Relaxed structures: Pt3TeSSe4

One point defect at a time was put into Pt3TeSSe4: Te-on-Se antisite (site 2 of 2); Pt-on-Se antisite (site 2 of 2). The perfect cell has 27 atoms. Its lattice was held, and the atoms relaxed.

Pt3TeSSe4 (P3), relaxed in r2SCAN+rVV10 (VASP):
{"group": "P3", "cell": {"a": 6.5, "c": 5.348}, "sites": [["Pt", "3d", 0.3286, 0.325, 0.9998], ["S", "1a", 0, 0, 0.2159], ["Se", "1c", "2/3", "1/3", 0.2427], ["Se", "3d", 0.0047, 0.3419, 0.7568], ["Te", "1b", "1/3", "2/3", 0.2715]]}

Pt3TeSSe4 (P3), relaxed in rev-vdW-DF2 (VASP):
{"group": "P3", "cell": {"a": 6.582, "c": 5.067}, "sites": [["Pt", "3d", 0.3277, 0.0032, 0.0001], ["S", "1a", 0, 0, 0.7737], ["Se", "1c", "2/3", "1/3", 0.7438], ["Se", "3d", 0.0034, 0.6609, 0.2557], ["Te", "1b", "1/3", "2/3", 0.7149]]}

A neutral Te-on-Se antisite (site 2 of 2) in Pt3TeSSe4 (P3), 27-atom cell, relaxed in r2SCAN+rVV10 (VASP):
{"group": "R3", "cell": {"a": 11.258, "c": 16.044}, "sites": [["Pt", "9b", 0.2164, 0.4411, 0.6637], ["Pt", "9b", 0.2175, 0.4438, 0.3372], ["Pt", "9b", 0.2179, 0.4444, 0], ["S", "9b", 0.004, 0.3344, 0.2617], ["Se", "3a", 0, 0, 0.2532], ["Se", "3a", 0, 0, 0.5902], ["Se", "9b", 0.1061, 0.8866, 0.0774], ["Se", "9b", 0.1062, 0.8854, 0.4157], ["Se", "9b", 0.1063, 0.8827, 0.7519], ["Te", "3a", 0, 0, 0.9047], ["Te", "9b", 0.005, 0.6712, 0.2429]]}

A neutral Te-on-Se antisite (site 2 of 2) in Pt3TeSSe4 (P3), 27-atom cell, relaxed in rev-vdW-DF2 (VASP):
{"group": "R3", "cell": {"a": 11.4, "c": 15.202}, "sites": [["Pt", "9b", 0.2155, 0.4409, 0.9991], ["Pt", "9b", 0.2172, 0.4436, 0.6686], ["Pt", "9b", 0.2178, 0.4439, 0.3333], ["S", "9b", 0.002, 0.3337, 0.5915], ["Se", "3a", 0, 0, 0.5817], ["Se", "3a", 0, 0, 0.9165], ["Se", "9b", 0.1051, 0.8843, 0.0879], ["Se", "9b", 0.1053, 0.8852, 0.4169], ["Se", "9b", 0.1061, 0.8853, 0.7525], ["Te", "3a", 0, 0, 0.2366], ["Te", "9b", 0.0025, 0.6686, 0.5718]]}

A neutral Pt-on-Se antisite (site 2 of 2) in Pt3TeSSe4 (P3), 27-atom cell, relaxed in r2SCAN+rVV10 (VASP):
{"group": "R3", "cell": {"a": 11.258, "c": 16.044}, "sites": [["Pt", "3a", 0, 0, 0.8743], ["Pt", "9b", 0.2165, 0.4458, 0.3438], ["Pt", "9b", 0.2166, 0.4476, 0.654], ["Pt", "9b", 0.2187, 0.4439, 0.999], ["S", "9b", 0.0062, 0.3344, 0.2621], ["Se", "3a", 0, 0, 0.2529], ["Se", "3a", 0, 0, 0.5976], ["Se", "9b", 0.093, 0.894, 0.7707], ["Se", "9b", 0.0995, 0.8878, 0.0677], ["Se", "9b", 0.1056, 0.8871, 0.4165], ["Te", "9b", 0.0097, 0.6705, 0.2447]]}

A neutral Pt-on-Se antisite (site 2 of 2) in Pt3TeSSe4 (P3), 27-atom cell, relaxed in rev-vdW-DF2 (VASP):
{"group": "R3", "cell": {"a": 11.4, "c": 15.202}, "sites": [["Pt", "3a", 0, 0, 0.2127], ["Pt", "9b", 0.2161, 0.4449, 0.6724], ["Pt", "9b", 0.2161, 0.4466, 0.9928], ["Pt", "9b", 0.2181, 0.4432, 0.3329], ["S", "9b", 0.0019, 0.3335, 0.5921], ["Se", "3a", 0, 0, 0.5819], ["Se", "3a", 0, 0, 0.9215], ["Se", "9b", 0.0938, 0.8936, 0.1017], ["Se", "9b", 0.1007, 0.8868, 0.4091], ["Se", "9b", 0.1058, 0.8857, 0.7529], ["Te", "9b", 0.0011, 0.6719, 0.9075]]}
